Crystal record: PdAg2Au2 (Pmmm)

This crystal was built from PdCu4 (Immm) by replacing Cu by Au, then making a 1 + 1 superlattice of Au and Ag (010) planes.

r2SCAN: meta-GGA DFT (our DFT code), gave the structure
PBEsol: plane-wave DFT (our DFT code), relaxed for itself
PET-OMAD-S: machine-learned potential, relaxed for itself
LDA: all-electron DFT (FLEUR), at the r2SCAN geometry

Computing times, on virtual CPUs of a shared AMD EPYC server
Method | k-points | One run
r2SCAN (our DFT code) | 11×8×2 | 1.7 min on 1 CPU
r2SCAN (VASP) | 11×8×2 | not given
PBEsol (our DFT code) | 11×8×2 | 74 s on 1 CPU
LDA (FLEUR) | 11×8×2 | not given
r2SCAN+rVV10 (VASP) | 11×8×2 | not given
HSE06 (our DFT code) | 10×8×2 | 78 s on 6 CPUs
PET-OMAD-S | n/a | under 1 s on 1 CPU
One run is the wall time to compute the 10-atom cell from scratch, at fixed geometry with those k-points, plus any analysis of its bands, orbitals and charges, which differs between methods.

The density of states is a broadened average over interpolated bands, and can be 20% or more from the value at the Fermi level itself.

data_PdAg2Au2
_symmetry_space_group_name_H-M 'Pmmm'
_symmetry_Int_Tables_number 47
_cell_length_a 2.887
_cell_length_b 4.094
_cell_length_c 14.228
_cell_angle_alpha 90
_cell_angle_beta 90
_cell_angle_gamma 90
loop_
_atom_site_label
_atom_site_fract_x
_atom_site_fract_y
_atom_site_fract_z
Ag1 0 0 0.199
Au1 0.5 0.5 0.3022
Ag2 0 0 0.4023
Au2 0.5 0.5 0.0985
Pd1 0 0 0
Pd2 0.5 0.5 0.5

Property | Method and value
Formation energy (eV/atom) | r2SCAN gives −0.106, PBEsol gives −0.082, PET-OMAD-S gives −0.069
Volume per atom (Å³) | r2SCAN gives 16.82, PBEsol gives 16.28, PET-OMAD-S gives 16.25
Bulk modulus (GPa) | PET-OMAD-S gives 148
Density of states within 0.4 eV of E_F (states/eV per atom) | r2SCAN gives 0.29, PBEsol gives 0.32, LDA gives 0.33

It has no band gap in r2SCAN. It has none in HSE06 either. M11-L in the program VASP has no result, as it failed a test of convergence.

At 0 K, PET-OMAD-S finds no imaginary vibration in a supercell of 80 atoms.